Relaxed structures from a DFT study of interstitial Mn in AlN (P63mc)

They can include metastable forms and reference structures, such as a clean host or a free molecule. Learned potentials proposed many of the starting structures, and made any amorphous part.

A periodic cell (Al32MnN32, charge +3, atomic moments summing to 1.9 μB), relaxed in r2SCAN:
65
Lattice="7.7677 2.6908 -4.9791 -1.5535 8.0724 -4.9791 7.7677 2.6908 4.9791" pbc="T T T"
Mn 6.249 10.76 -9.151
N 4.725 9.909 -8.103
N 7.696 9.925 -8.108
Al 6.206 8.891 -7.363
Al 3.112 8.965 -7.447
N 7.775 6.436 -5.6
N 3.125 8.978 -5.554
N 9.299 8.998 -5.572
N 10.758 11.599 -5.6
N 4.724 6.268 -5.543
N 6.202 9.007 -5.511
Al 7.794 4.739 -5.112
Al 12.236 12.432 -5.109
Al 3.179 7.17 -4.975
Al 9.352 7.224 -4.969
Al 10.862 9.84 -4.969
Al 4.676 4.492 -4.925
Al 6.21 7.224 -4.927
Al 4.653 9.892 -4.92
Al 7.768 9.883 -4.93
N 7.777 4.433 -3.124
N 1.565 4.515 -3.089
N 10.888 4.5 -3.07
N 3.101 7.176 -3.088
N 9.344 7.158 -3.077
N 10.916 9.881 -3.077
N 13.989 9.873 -3.069
N 4.659 4.502 -3.045
N 6.228 7.184 -3.029
N 12.46 7.174 -3.031
N 4.662 9.865 -3.006
N 7.798 9.865 -3.014
Al 0.019 3.642 -2.515
Al 3.106 3.61 -2.461
Al 1.569 6.286 -2.487
Al 4.655 6.293 -2.462
Al 7.789 6.301 -2.469
Al 10.908 6.285 -2.464
Al 9.386 8.948 -2.524
Al 3.085 8.951 -2.515
Al 6.231 8.982 -2.482
Al 12.454 8.963 -2.463
Al 6.155 3.638 -2.397
Al 9.4 3.66 -2.384
N 3.107 3.6 -0.567
N 4.665 6.298 -0.568
N 7.783 6.284 -0.574
N 10.93 6.253 -0.564
N 9.459 8.906 -0.635
N 1.504 0.877 -0.513
N 6.212 3.604 -0.535
N 9.296 3.605 -0.532
N 14.085 6.236 -0.489
N 6.221 9.047 -0.513
Al 7.977 9.763 -0.171
Al 3.129 1.819 0.03
Al 4.657 4.504 0.043
Al 9.376 7.14 0.003
Al 6.218 7.17 0.03
Al 7.754 4.503 0.059
Al 10.846 4.487 0.05
N 10.888 4.494 1.949
N 7.784 4.51 1.973
Al 6.239 3.59 2.508
Al 9.333 3.592 2.496

A periodic cell (Al32MnN32, charge +3, atomic moments summing to 3.7 μB), relaxed in r2SCAN:
65
Lattice="7.7677 2.6908 -4.9791 -1.5535 8.0724 -4.9791 7.7677 2.6908 4.9791" pbc="T T T"
N 4.693 9.882 -8.08
N 7.675 9.937 -8.105
Al 3.102 8.959 -7.444
Al 6.194 8.867 -7.342
N 7.78 6.425 -5.608
N 3.13 8.975 -5.551
N 9.3 8.998 -5.578
N 10.768 11.601 -5.607
N 4.72 6.265 -5.546
N 6.207 8.997 -5.498
Al 7.829 4.716 -5.155
Al 12.275 12.412 -5.157
Al 3.172 7.169 -4.977
Al 9.351 7.223 -4.971
Al 10.862 9.842 -4.971
Al 4.678 4.492 -4.921
Al 6.215 7.205 -4.928
Al 4.654 9.885 -4.917
Al 7.774 9.879 -4.927
Mn 7.749 2.719 -4.037
N 1.56 4.518 -3.09
N 7.784 4.479 -3.099
N 10.889 4.507 -3.075
N 3.095 7.179 -3.09
N 9.345 7.164 -3.078
N 10.911 9.877 -3.078
N 13.985 9.867 -3.075
N 4.647 4.51 -3.041
N 6.224 7.175 -3.041
N 12.463 7.173 -3.024
N 4.663 9.865 -3.006
N 7.8 9.864 -3.018
Al 0.017 3.641 -2.521
Al 3.099 3.611 -2.461
Al 1.569 6.286 -2.49
Al 4.651 6.299 -2.461
Al 7.789 6.315 -2.464
Al 10.907 6.289 -2.465
Al 9.385 8.949 -2.522
Al 3.083 8.954 -2.521
Al 6.233 8.967 -2.497
Al 12.45 8.961 -2.464
Al 6.12 3.661 -2.358
Al 9.412 3.683 -2.363
N 1.547 0.889 -0.561
N 3.11 3.602 -0.567
N 4.663 6.293 -0.567
N 7.788 6.281 -0.571
N 10.931 6.259 -0.567
N 9.446 8.914 -0.631
N 6.232 9 -0.564
N 6.213 3.605 -0.516
N 9.308 3.605 -0.519
N 14.095 6.23 -0.468
Al 7.943 9.78 -0.223
Al 3.134 1.815 0.018
Al 9.374 7.147 0.002
Al 6.222 7.166 0.017
Al 4.651 4.506 0.053
Al 7.763 4.507 0.062
Al 10.864 4.495 0.051
N 10.895 4.501 1.939
N 7.786 4.508 1.973
Al 6.244 3.588 2.505
Al 9.347 3.597 2.483

A periodic cell (Al32MnN32, charge +1), relaxed in r2SCAN:
65
Lattice="7.7677 2.6908 -4.9791 -1.5535 8.0724 -4.9791 7.7677 2.6908 4.9791" pbc="T T T"
N 7.803 9.848 -8.05
N 4.625 9.854 -8.051
Al 6.212 8.944 -7.418
Al 3.099 8.959 -7.428
N 7.772 6.386 -5.585
N 10.785 11.606 -5.584
N 4.7 6.272 -5.535
N 3.107 8.962 -5.528
N 6.202 8.995 -5.533
N 9.316 8.974 -5.537
Al 7.767 4.676 -5.027
Al 3.155 7.163 -4.954
Al 9.34 7.198 -4.951
Al 10.866 9.841 -4.951
Al 12.263 12.465 -5.027
Al 4.665 4.484 -4.927
Al 6.211 7.216 -4.938
Al 4.652 9.879 -4.935
Al 7.763 9.871 -4.942
Mn 7.771 2.691 -4.14
N 1.567 4.488 -3.064
N 7.762 4.526 -3.071
N 10.874 4.49 -3.053
N 3.113 7.165 -3.064
N 9.331 7.165 -3.059
N 10.89 9.866 -3.059
N 13.979 9.866 -3.053
N 4.652 4.491 -3.038
N 6.219 7.191 -3.033
N 12.437 7.172 -3.034
N 4.654 9.865 -3.023
N 7.777 9.863 -3.028
Al 0.007 3.62 -2.497
Al 3.108 3.586 -2.456
Al 1.57 6.271 -2.456
Al 4.664 6.282 -2.456
Al 10.886 6.273 -2.456
Al 3.084 8.95 -2.496
Al 9.353 8.953 -2.499
Al 12.44 8.966 -2.457
Al 6.185 3.607 -2.434
Al 9.342 3.606 -2.438
Al 7.774 6.294 -2.449
Al 6.217 8.981 -2.448
N 3.106 3.588 -0.558
N 9.294 3.588 -0.553
N 4.662 6.282 -0.559
N 10.901 6.251 -0.556
N 9.42 8.914 -0.612
N 1.53 0.882 -0.516
N 6.209 3.592 -0.549
N 7.775 6.285 -0.548
N 14.012 6.263 -0.513
N 6.217 9 -0.517
Al 3.108 1.8 0.042
Al 4.659 4.488 0.04
Al 7.754 4.489 0.045
Al 10.84 4.47 0.042
Al 9.357 7.144 0.025
Al 6.212 7.174 0.043
Al 7.938 9.77 -0.046
N 10.865 4.476 1.946
N 7.767 4.493 1.957
Al 6.218 3.587 2.532
Al 9.315 3.582 2.531

A periodic cell (Al32MnN32, charge +1, atomic moments summing to 1.9 μB), relaxed in r2SCAN:
65
Lattice="7.7677 2.6908 -4.9791 -1.5535 8.0724 -4.9791 7.7677 2.6908 4.9791" pbc="T T T"
Mn 6.25 10.748 -9.029
N 4.642 9.878 -8.054
N 7.852 9.815 -8.027
Al 3.104 8.964 -7.451
Al 6.236 8.914 -7.42
N 4.686 6.288 -5.561
N 7.763 6.364 -5.599
N 3.104 8.968 -5.553
N 10.802 11.623 -5.597
N 6.207 8.988 -5.544
N 9.329 8.965 -5.541
Al 7.712 4.631 -5.082
Al 12.28 12.532 -5.082
Al 4.634 4.5 -4.97
Al 3.148 7.172 -4.974
Al 6.207 7.207 -4.955
Al 9.332 7.183 -4.969
Al 4.651 9.876 -4.96
Al 7.772 9.864 -4.961
Al 10.874 9.854 -4.97
N 1.568 4.475 -3.083
N 4.639 4.497 -3.07
N 7.746 4.505 -3.074
N 10.881 4.492 -3.078
N 3.122 7.169 -3.084
N 6.22 7.188 -3.056
N 9.323 7.16 -3.08
N 12.408 7.187 -3.078
N 4.655 9.867 -3.054
N 10.891 9.875 -3.081
N 13.978 9.857 -3.078
N 7.779 9.86 -3.048
Al 3.102 3.578 -2.479
Al 1.603 6.25 -2.457
Al 4.666 6.287 -2.48
Al 7.77 6.289 -2.47
Al 10.877 6.276 -2.48
Al 3.091 8.954 -2.514
Al 6.216 8.981 -2.474
Al 9.355 8.952 -2.525
Al 12.432 8.968 -2.48
Al 6.153 3.626 -2.433
Al 9.379 3.599 -2.442
N 3.1 3.584 -0.586
N 6.198 3.598 -0.557
N 9.301 3.585 -0.566
N 4.66 6.285 -0.587
N 7.768 6.283 -0.572
N 10.88 6.252 -0.582
N 13.931 6.308 -0.622
N 9.421 8.912 -0.633
N 1.521 0.876 -0.534
N 6.215 9.002 -0.541
Al 7.938 9.763 -0.077
Al 3.102 1.799 0.015
Al 4.64 4.496 0.014
Al 7.756 4.489 0.02
Al 10.844 4.475 0.024
Al 9.345 7.142 0.005
Al 6.206 7.176 0.014
N 7.766 4.489 1.927
N 10.868 4.473 1.924
Al 6.19 3.601 2.468
Al 9.313 3.579 2.507
Al 7.774 6.301 2.463

A periodic cell (Al32MnN32, charge +1, atomic moments summing to 3.7 μB), relaxed in r2SCAN:
65
Lattice="7.7677 2.6908 -4.9791 -1.5535 8.0724 -4.9791 7.7677 2.6908 4.9791" pbc="T T T"
Mn 6.239 10.743 -8.85
N 4.604 9.81 -8.036
N 7.808 9.831 -8.012
Al 6.2 8.849 -7.363
Al 3.079 8.942 -7.439
N 4.682 6.272 -5.557
N 7.77 6.368 -5.604
N 10.804 11.615 -5.602
N 3.102 8.957 -5.543
N 6.203 8.97 -5.513
N 9.321 8.969 -5.55
Al 7.777 4.633 -5.093
Al 12.31 12.476 -5.079
Al 4.662 4.483 -4.962
Al 3.134 7.162 -4.969
Al 9.337 7.191 -4.967
Al 10.869 9.846 -4.966
Al 4.645 9.87 -4.955
Al 7.772 9.865 -4.959
Al 6.207 7.181 -4.942
N 1.569 4.48 -3.079
N 4.651 4.488 -3.067
N 10.896 4.5 -3.078
N 7.779 4.565 -3.068
N 3.114 7.163 -3.079
N 6.214 7.177 -3.059
N 9.332 7.174 -3.075
N 12.429 7.173 -3.066
N 13.977 9.834 -3.077
N 4.655 9.865 -3.055
N 7.776 9.861 -3.056
N 10.882 9.856 -3.074
Al 3.109 3.582 -2.475
Al 1.587 6.257 -2.464
Al 4.663 6.278 -2.474
Al 7.776 6.316 -2.46
Al 10.886 6.285 -2.478
Al 3.099 8.95 -2.515
Al 6.214 8.968 -2.498
Al 9.344 8.956 -2.511
Al 12.426 8.952 -2.477
Al 6.163 3.62 -2.425
Al 9.403 3.653 -2.401
N 1.556 0.911 -0.593
N 3.109 3.59 -0.58
N 6.21 3.592 -0.555
N 4.658 6.276 -0.579
N 7.775 6.286 -0.564
N 10.891 6.261 -0.58
N 13.993 6.274 -0.577
N 9.385 8.932 -0.616
N 6.205 8.961 -0.594
N 9.312 3.595 -0.543
Al 7.87 9.804 -0.113
Al 3.11 1.802 0.009
Al 4.652 4.49 0.022
Al 7.758 4.495 0.026
Al 10.866 4.485 0.031
Al 6.208 7.168 0.008
Al 9.347 7.156 0.009
N 7.767 4.488 1.927
N 10.874 4.481 1.916
Al 6.21 3.588 2.49
Al 9.324 3.587 2.482
Al 7.781 6.293 2.461

A periodic cell (Al32MnN32, charge -1, atomic moments summing to 1.9 μB), relaxed in r2SCAN:
65
Lattice="7.7677 2.6908 -4.9791 -1.5535 8.0724 -4.9791 7.7677 2.6908 4.9791" pbc="T T T"
Mn 6.229 10.756 -8.649
N 4.502 9.797 -8.084
N 7.935 9.77 -8.096
Al 6.218 8.975 -7.39
N 4.668 6.276 -5.564
N 7.772 6.322 -5.614
N 9.338 8.961 -5.556
N 10.841 11.636 -5.613
N 3.093 8.957 -5.541
N 6.21 8.953 -5.512
Al 4.666 4.482 -4.963
Al 7.76 4.55 -5.035
Al 3.12 7.163 -4.972
Al 6.217 7.163 -4.963
Al 9.323 7.173 -4.977
Al 4.651 9.867 -4.979
Al 7.773 9.863 -4.983
Al 10.878 9.867 -4.977
Al 12.369 12.532 -5.034
N 1.592 4.453 -3.082
N 4.669 4.48 -3.058
N 10.862 4.487 -3.066
N 7.747 4.658 -3.106
N 3.154 7.159 -3.082
N 6.212 7.198 -3.079
N 9.329 7.191 -3.085
N 12.4 7.192 -3.078
N 4.642 9.875 -3.082
N 7.768 9.867 -3.083
N 10.865 9.852 -3.085
N 13.973 9.877 -3.066
Al 3.13 3.564 -2.48
Al 1.618 6.242 -2.481
Al 4.693 6.271 -2.481
Al 7.768 6.334 -2.471
Al 10.865 6.277 -2.483
Al 3.09 8.955 -2.518
Al 6.203 8.979 -2.515
Al 9.328 8.966 -2.515
Al 12.425 8.979 -2.483
Al 10.827 11.633 -2.471
Al 6.221 3.585 -2.411
Al 9.319 3.582 -2.411
N 1.573 0.91 -0.636
N 3.107 3.582 -0.581
N 4.666 6.282 -0.581
N 7.772 6.297 -0.562
N 10.881 6.274 -0.585
N 13.949 6.298 -0.638
N 6.213 8.946 -0.636
N 9.368 8.943 -0.633
N 6.189 3.603 -0.53
N 9.334 3.6 -0.533
Al 7.833 9.829 -0.062
Al 3.09 1.787 0.016
Al 4.637 4.498 0.018
Al 7.762 4.494 0
Al 10.887 4.489 0.015
Al 6.212 7.195 0.016
Al 9.338 7.171 0.007
N 7.751 4.497 1.897
N 10.854 4.476 1.9
Al 6.189 3.603 2.464
Al 9.308 3.593 2.464
Al 7.773 6.302 2.461

A periodic cell (Al32MnN32, charge -3), relaxed in r2SCAN:
65
Lattice="7.7677 2.6908 -4.9791 -1.5535 8.0724 -4.9791 7.7677 2.6908 4.9791" pbc="T T T"
Mn 6.359 10.544 -8.266
N 4.462 9.995 -7.98
Al 6.37 8.656 -7.368
Al 3.073 8.999 -7.447
N 7.92 9.853 -7.267
N 3.075 8.96 -5.556
N 10.915 11.683 -5.554
N 7.8 6.193 -5.516
N 4.602 6.271 -5.544
N 6.158 8.857 -5.477
N 9.478 8.88 -5.443
Al 7.818 9.866 -5.256
Al 4.647 4.495 -4.962
Al 6.217 7.066 -4.968
Al 3.052 7.186 -4.958
Al 4.635 9.863 -5.044
Al 12.599 12.611 -4.963
Al 7.819 4.246 -4.901
Al 9.331 7.119 -4.914
Al 10.927 9.898 -4.922
N 7.789 9.863 -3.25
N 4.627 9.899 -3.17
N 10.934 4.544 -3.07
N 4.599 4.558 -3.057
N 6.216 7.134 -3.126
N 3.131 7.194 -3.059
N 12.373 7.182 -3.084
N 1.554 4.468 -3.039
N 9.312 7.183 -3.024
N 13.991 9.637 -3.007
N 10.881 9.886 -3.03
N 7.716 4.574 -2.93
Al 6.211 8.973 -2.735
Al 3.108 3.573 -2.464
Al 10.863 6.306 -2.453
Al 3.146 8.994 -2.469
Al 9.28 9.004 -2.506
Al 0.043 3.474 -2.421
Al 6.112 3.685 -2.409
Al 9.447 3.688 -2.371
Al 4.685 6.332 -2.45
Al 7.744 6.316 -2.434
Al 12.388 8.927 -2.442
Al 1.666 6.233 -2.35
N 6.144 8.891 -0.931
N 1.624 0.972 -0.843
N 13.896 6.335 -0.682
N 3.126 3.575 -0.57
N 4.7 6.31 -0.551
N 10.851 6.332 -0.566
N 9.254 9.016 -0.576
N 6.187 3.626 -0.537
N 9.355 3.73 -0.479
N 7.752 6.347 -0.543
Al 7.533 9.953 -0.113
Al 3.071 1.764 -0.014
Al 4.638 4.519 0.028
Al 7.753 4.545 -0.015
Al 10.938 4.542 0.022
Al 9.287 7.233 0.036
Al 6.237 7.306 0.049
N 7.744 4.454 1.851
N 10.887 4.518 1.87
Al 9.329 3.576 2.31
Al 6.184 3.597 2.445

A periodic cell (Al32MnN32, charge -3, atomic moments summing to 1.6 μB), relaxed in r2SCAN:
65
Lattice="7.7677 2.6908 -4.9791 -1.5535 8.0724 -4.9791 7.7677 2.6908 4.9791" pbc="T T T"
Mn 6.499 10.675 -8.41
N 4.578 9.827 -7.924
Al 6.242 8.832 -7.37
Al 3.076 8.965 -7.436
N 7.894 9.876 -7.164
N 7.775 6.201 -5.564
N 4.595 6.277 -5.574
N 10.929 11.69 -5.559
N 3.052 8.946 -5.548
N 6.134 8.867 -5.467
N 9.486 8.869 -5.432
Al 7.813 9.849 -5.226
Al 7.767 4.262 -5.028
Al 6.202 7.075 -5
Al 3.038 7.174 -4.976
Al 4.61 9.856 -5.049
Al 12.651 12.65 -4.973
Al 9.322 7.105 -4.941
Al 10.933 9.899 -4.944
N 6.211 7.097 -3.158
N 4.615 9.902 -3.184
N 7.774 9.857 -3.238
N 1.555 4.489 -3.061
N 4.645 4.497 -3.083
N 10.931 4.533 -3.063
N 3.12 7.173 -3.071
N 9.308 7.167 -3.056
N 12.368 7.206 -3.128
N 13.963 9.779 -3.055
N 10.87 9.876 -3.058
N 7.792 4.567 -2.937
Al 6.187 8.945 -2.777
Al 9.286 8.986 -2.554
Al 3.108 3.576 -2.475
Al 6.184 3.594 -2.451
Al 4.683 6.291 -2.481
Al 7.749 6.309 -2.459
Al 10.869 6.313 -2.479
Al 3.152 8.984 -2.474
Al 12.393 8.955 -2.48
Al 9.478 3.707 -2.259
Al 1.632 6.25 -2.347
N 6.099 8.837 -0.972
N 1.623 0.98 -0.888
N 13.834 6.344 -0.748
N 3.116 3.56 -0.586
N 6.187 3.61 -0.57
N 4.69 6.285 -0.588
N 7.747 6.34 -0.563
N 10.835 6.328 -0.588
N 9.263 8.997 -0.639
N 9.362 3.738 -0.401
Al 7.539 9.904 -0.264
Al 3.052 1.751 -0.017
Al 4.631 4.505 -0.013
Al 7.736 4.547 -0.024
Al 10.968 4.552 0.027
Al 9.279 7.235 0.011
Al 12.393 7.192 -0.016
Al 6.217 7.27 -0.007
N 7.719 4.496 1.843
N 10.925 4.527 1.867
Al 9.329 3.6 2.258
Al 6.162 3.606 2.399
Al 7.772 6.237 2.505

A periodic cell (Al32MnN32, charge +5), relaxed in r2SCAN:
65
Lattice="7.7677 2.6908 -4.9791 -1.5535 8.0724 -4.9791 7.7677 2.6908 4.9791" pbc="T T T"
N 4.654 9.871 -8.051
N 7.651 9.925 -7.958
Al 6.13 8.809 -7.601
N 6.239 9.116 -5.656
N 4.639 6.296 -5.589
N 3.145 8.948 -5.604
N 10.835 11.643 -5.555
N 7.752 6.285 -5.531
N 9.332 8.932 -5.541
Al 7.657 4.499 -5.065
Al 6.181 7.13 -4.976
Al 9.344 7.135 -4.96
Al 3.086 7.174 -4.966
Al 10.878 9.845 -4.97
Al 12.389 12.546 -4.992
Al 4.616 9.821 -4.913
Al 7.853 9.634 -4.783
Al 9.438 3.66 -3.378
N 10.966 4.533 -3.175
N 1.489 4.507 -3.068
N 4.562 4.528 -3.129
N 9.307 7.138 -3.073
N 12.44 7.147 -3.116
N 3.049 7.191 -3.076
N 6.203 7.174 -3.098
N 4.66 9.846 -3.056
N 10.866 9.839 -3.083
N 13.962 9.775 -3.104
N 7.751 4.367 -2.985
N 7.761 9.851 -2.967
Al 6.018 3.607 -2.628
Al 3.043 3.62 -2.518
Al 4.607 6.305 -2.511
Al 7.757 6.284 -2.457
Al 10.871 6.266 -2.502
Al 12.4 8.928 -2.503
Al 3.092 8.958 -2.478
Al 10.863 11.613 -2.499
Al -0.011 3.602 -2.444
Al 1.544 6.277 -2.443
Al 6.175 8.939 -2.448
Al 9.357 8.923 -2.449
Mn 8.111 2.898 -1.531
N 6.355 3.522 -0.678
N 3.13 3.608 -0.643
N 4.656 6.269 -0.621
N 7.744 6.297 -0.577
N 10.827 6.259 -0.602
N 13.919 6.267 -0.563
N 6.169 8.951 -0.556
N 9.307 8.959 -0.558
N 9.227 3.532 -0.527
N 1.559 0.906 -0.402
Al 3.25 1.865 -0.104
Al 7.734 9.774 -0.083
Al 4.616 4.522 -0.019
Al 6.169 7.158 -0.018
Al 9.299 7.178 0.022
Al 12.362 7.201 -0.034
Al 10.954 4.537 0.056
Al 7.613 4.663 0.192
N 10.842 4.476 1.929
N 7.763 4.463 2.008
Al 6.17 3.549 2.522
Al 9.327 3.578 2.561

A periodic cell (Al32MnN32, charge +5, atomic moments summing to 2.1 μB), relaxed in r2SCAN:
65
Lattice="7.7677 2.6908 -4.9791 -1.5535 8.0724 -4.9791 7.7677 2.6908 4.9791" pbc="T T T"
N 4.685 9.89 -8.026
N 7.667 9.904 -7.984
Al 6.158 8.776 -7.652
N 6.241 9.103 -5.65
N 4.649 6.306 -5.581
N 3.137 8.951 -5.598
N 7.755 6.295 -5.53
N 9.329 8.947 -5.526
N 10.841 11.648 -5.537
Al 7.669 4.508 -5.056
Al 3.09 7.174 -4.966
Al 6.196 7.157 -4.973
Al 9.34 7.157 -4.962
Al 10.881 9.847 -4.971
Al 12.394 12.551 -5
Al 4.601 9.815 -4.895
Al 7.869 9.768 -4.799
Al 9.434 3.66 -3.319
N 10.973 4.535 -3.166
N 1.488 4.514 -3.062
N 4.539 4.543 -3.139
N 9.314 7.144 -3.069
N 12.435 7.146 -3.107
N 3.051 7.198 -3.068
N 6.205 7.17 -3.087
N 13.964 9.747 -3.115
N 10.874 9.847 -3.072
N 7.74 4.398 -3.018
N 4.665 9.846 -3.042
N 7.77 9.846 -2.95
Al 6.008 3.651 -2.676
Al 3.036 3.61 -2.527
Al 4.609 6.311 -2.513
Al 7.766 6.277 -2.458
Al 10.871 6.27 -2.498
Al 9.352 8.927 -2.452
Al 12.403 8.923 -2.499
Al 3.095 8.963 -2.463
Al 10.859 11.63 -2.503
Al -0.009 3.59 -2.447
Al 1.539 6.288 -2.436
Al 6.193 8.939 -2.447
Mn 7.934 2.79 -1.586
N 6.343 3.534 -0.674
N 3.13 3.613 -0.639
N 4.654 6.26 -0.619
N 7.755 6.281 -0.573
N 10.828 6.255 -0.599
N 13.922 6.273 -0.555
N 9.316 8.957 -0.551
N 9.2 3.515 -0.492
N 6.172 8.939 -0.542
N 1.562 0.907 -0.39
Al 3.229 1.864 -0.102
Al 12.352 7.199 -0.051
Al 7.739 9.778 -0.075
Al 4.639 4.508 -0.016
Al 10.866 4.486 0
Al 6.185 7.129 -0.034
Al 9.3 7.172 0.017
Al 7.734 4.612 0.174
N 10.844 4.476 1.916
N 7.765 4.466 2.024
Al 6.18 3.56 2.519
Al 9.326 3.574 2.56

A periodic cell (Al32MnN32, charge +5, atomic moments summing to 3.6 μB), relaxed in r2SCAN:
65
Lattice="7.7677 2.6908 -4.9791 -1.5535 8.0724 -4.9791 7.7677 2.6908 4.9791" pbc="T T T"
N 4.697 9.898 -8.016
N 7.661 9.907 -7.985
Al 6.159 8.758 -7.64
N 6.241 9.089 -5.652
N 4.649 6.306 -5.576
N 3.137 8.951 -5.599
N 7.756 6.295 -5.529
N 9.324 8.953 -5.522
N 10.842 11.648 -5.535
Al 7.67 4.507 -5.051
Al 3.088 7.176 -4.973
Al 6.201 7.17 -4.975
Al 9.337 7.159 -4.967
Al 10.88 9.849 -4.979
Al 12.395 12.553 -4.993
Al 4.607 9.819 -4.902
Al 7.855 9.791 -4.803
Al 9.45 3.669 -3.306
N 10.986 4.543 -3.168
N 1.482 4.517 -3.059
N 4.529 4.549 -3.139
N 9.314 7.142 -3.065
N 12.438 7.145 -3.101
N 3.046 7.203 -3.064
N 6.204 7.167 -3.083
N 13.963 9.736 -3.116
N 10.875 9.849 -3.068
N 7.74 4.39 -3.017
N 4.674 9.848 -3.046
N 7.769 9.845 -2.949
Al 5.995 3.659 -2.662
Al 3.03 3.609 -2.531
Al 4.607 6.316 -2.516
Al 7.764 6.271 -2.458
Al 10.876 6.274 -2.501
Al 9.344 8.929 -2.458
Al 12.403 8.919 -2.503
Al 3.106 8.972 -2.465
Al 10.862 11.638 -2.506
Al -0.011 3.577 -2.447
Al 1.531 6.292 -2.438
Al 6.198 8.94 -2.441
Mn 7.929 2.786 -1.628
N 6.329 3.54 -0.672
N 3.13 3.615 -0.638
N 4.652 6.258 -0.617
N 7.756 6.272 -0.572
N 10.825 6.254 -0.596
N 13.922 6.272 -0.551
N 9.316 8.957 -0.55
N 9.202 3.515 -0.494
N 6.172 8.937 -0.536
N 1.564 0.908 -0.386
Al 3.228 1.864 -0.101
Al 12.354 7.195 -0.056
Al 7.737 9.784 -0.07
Al 4.652 4.5 -0.018
Al 10.848 4.475 -0.012
Al 6.189 7.126 -0.035
Al 9.297 7.171 0.011
Al 7.748 4.59 0.17
N 10.845 4.477 1.916
N 7.767 4.462 2.025
Al 6.188 3.561 2.523
Al 9.326 3.573 2.563

A periodic cell (Al32MnN32, charge -2, atomic moments summing to 1 μB), relaxed in r2SCAN:
65
Lattice="7.7677 2.6908 -4.9791 -1.5535 8.0724 -4.9791 7.7677 2.6908 4.9791" pbc="T T T"
Mn 6.351 10.686 -8.362
N 4.527 9.799 -7.975
N 7.948 9.758 -8.035
Al 6.169 8.828 -7.357
N 7.765 6.22 -5.572
N 4.628 6.297 -5.573
N 10.925 11.692 -5.572
N 6.216 8.908 -5.492
N 9.356 8.95 -5.548
N 3.079 8.958 -5.54
Al 7.717 4.326 -4.958
Al 6.221 7.108 -4.961
Al 9.302 7.145 -4.979
Al 3.079 7.18 -4.962
Al 4.647 9.858 -5.019
Al 7.783 9.858 -5.021
Al 10.892 9.899 -4.979
Al 12.542 12.682 -4.958
N 1.575 4.444 -3.069
N 4.644 4.495 -3.093
N 10.928 4.533 -3.077
N 3.152 7.178 -3.069
N 6.212 7.176 -3.095
N 9.317 7.203 -3.086
N 12.371 7.209 -3.126
N 13.967 9.797 -3.077
N 4.657 9.881 -3.135
N 7.768 9.867 -3.122
N 10.849 9.857 -3.086
N 7.758 4.635 -2.996
Al 6.203 8.973 -2.565
Al 3.119 3.562 -2.49
Al 1.63 6.234 -2.464
Al 4.689 6.281 -2.49
Al 7.766 6.335 -2.461
Al 10.862 6.31 -2.489
Al 3.143 8.984 -2.486
Al 9.304 8.98 -2.502
Al 12.395 8.966 -2.489
Al 10.826 11.634 -2.46
Al 6.179 3.608 -2.446
Al 9.422 3.7 -2.377
N 13.85 6.355 -0.765
N 1.61 0.938 -0.716
N 6.207 8.901 -0.715
N 3.103 3.588 -0.599
N 6.183 3.606 -0.553
N 4.659 6.282 -0.599
N 7.764 6.309 -0.561
N 10.843 6.298 -0.594
N 9.31 8.976 -0.608
N 9.376 3.617 -0.512
Al 7.716 9.896 -0.052
Al 3.087 1.793 -0.004
Al 4.627 4.504 -0.008
Al 7.769 4.502 -0.04
Al 10.938 4.513 0.018
Al 6.205 7.194 -0.004
Al 9.304 7.198 0.017
Al 12.4 7.192 -0.027
N 7.754 4.482 1.844
N 10.873 4.487 1.884
Al 6.171 3.613 2.388
Al 9.313 3.597 2.414
Al 7.773 6.242 2.493

A periodic cell (Al32MnN32, charge -2, atomic moments summing to 2.1 μB), relaxed in r2SCAN:
65
Lattice="7.7677 2.6908 -4.9791 -1.5535 8.0724 -4.9791 7.7677 2.6908 4.9791" pbc="T T T"
Mn 6.227 10.756 -8.458
N 4.525 9.794 -7.995
N 7.924 9.777 -8.003
Al 6.225 8.897 -7.354
N 7.775 6.246 -5.592
N 4.629 6.291 -5.569
N 10.906 11.671 -5.592
N 6.226 8.913 -5.488
N 9.364 8.945 -5.542
N 3.092 8.958 -5.536
Al 7.764 4.378 -5.021
Al 6.222 7.11 -4.974
Al 3.077 7.176 -4.962
Al 9.309 7.15 -4.97
Al 4.657 9.855 -5.01
Al 7.793 9.852 -5.01
Al 10.891 9.89 -4.97
Al 12.519 12.614 -5.021
N 1.58 4.455 -3.07
N 4.639 4.498 -3.077
N 10.899 4.51 -3.071
N 3.147 7.168 -3.071
N 6.213 7.162 -3.111
N 9.315 7.201 -3.076
N 12.374 7.207 -3.105
N 13.973 9.834 -3.07
N 4.654 9.876 -3.124
N 7.769 9.866 -3.12
N 10.85 9.861 -3.076
N 7.764 4.639 -3.016
Al 6.207 8.957 -2.577
Al 3.117 3.563 -2.485
Al 1.617 6.242 -2.46
Al 4.688 6.283 -2.485
Al 7.764 6.329 -2.459
Al 10.855 6.297 -2.483
Al 3.127 8.971 -2.5
Al 9.304 8.98 -2.492
Al 12.403 8.978 -2.483
Al 10.829 11.64 -2.459
Al 6.161 3.619 -2.381
Al 9.39 3.615 -2.375
N 1.651 0.954 -0.742
N 13.869 6.344 -0.741
N 6.214 8.857 -0.742
N 3.108 3.589 -0.589
N 4.66 6.277 -0.589
N 7.771 6.298 -0.557
N 10.849 6.3 -0.59
N 9.302 8.981 -0.602
N 6.176 3.61 -0.51
N 9.376 3.605 -0.509
Al 3.103 1.796 0
Al 4.621 4.508 0.013
Al 7.776 4.494 -0.031
Al 10.936 4.511 0.005
Al 6.211 7.179 0
Al 9.306 7.202 0.017
Al 12.411 7.186 -0.013
Al 7.688 9.913 -0.043
N 7.757 4.487 1.855
N 10.886 4.494 1.868
Al 6.177 3.61 2.403
Al 9.329 3.601 2.402
Al 7.777 6.261 2.479
